Tetragonal Nd2FeNiO6 from first principles

Nd2FeNiO6 was derived from Nd2FeCoO6 (P4/mmm; itself made from NdCoO3 by substitution) by replacing Co by Ni.

How was it computed?
We optimised the atoms and lattice with plane-wave PBEsol in VASP, keeping the symmetry. For comparison we relaxed it with the machine-learned potential PET-OMat-S.

Computing times, on virtual CPUs of a shared Intel Xeon server
Method | k-points | One run
PBEsol (VASP) | 8×8×4 | 2.4 min on 8 CPUs
PET-OMat-S | n/a | under 1 s on 1 CPU
One run is the wall time to compute the 10-atom cell from scratch, at fixed geometry with those k-points, plus any analysis of its bands, orbitals and charges, which differs between methods.

A machine-learned potential finds that this structure, once disturbed, distorts and gains at least 107 meV per atom. PBEsol often misses the gap of magnetic compounds like this one. PBEsol: Without U the 4f levels lie too near the Fermi level. The density of states is a broadened average over interpolated bands, and can be 20% or more from the value at the Fermi level itself. The spins were started parallel, and another order may lie lower.

Where are the atoms?
{"space_group": "P4/mmm (No. 123)", "abc_angstrom": [3.774, 3.774, 7.469], "angles": [90, 90, 90], "sites": [["O", "2h", 0.5, 0.5, 0.2504], ["O", "2f", 0, 0.5, 0], ["O", "2e", 0, 0.5, 0.5], ["Fe", "1d", 0.5, 0.5, 0.5], ["Ni", "1c", 0.5, 0.5, 0], ["Nd", "2g", 0, 0, 0.2406]]}

What is known of its stability?
At 0 K, PET-OMat-S finds it unstable, with imaginary vibration at the zone centre (down to 65i cm⁻¹).

What does the calculation predict?
Property | PBEsol | PET-OMat-S
Formation energy (eV/atom) | −2.273 | n/a
Spin moment per atom (μB) | 0.98 | n/a
Volume per atom (Å³) | 10.64 | 11.55
Density of states at E_F (states/eV per atom) | 1.85 | n/a

It has no band gap in PBEsol, and the states at the Fermi level are mainly Nd f.